Relaxed structures: YRu2Si2

Films of YRu2Si2 with (100) faces were cut to different thicknesses. Each has the bulk's composition, and bare surfaces. The in-plane lattice was held at the bulk's, and all atoms relaxed.

The (100) surface of YRu2Si2 (I4/mmm), 4.1 Å film, relaxed in PBEsol (Quantum ESPRESSO):
10
Lattice="9.4995 0 0 0 4.1349 0 0 0 15.0687" pbc="T T F"
Si 1.31 2.067 6.413
Si 8.19 2.067 6.413
Ru 2.387 0 6.559
Ru 7.112 0 6.559
Y 4.75 2.067 6.84
Y 0 0 8.229
Ru 2.362 2.067 8.509
Ru 7.137 2.067 8.509
Si 3.44 0 8.656
Si 6.059 0 8.656
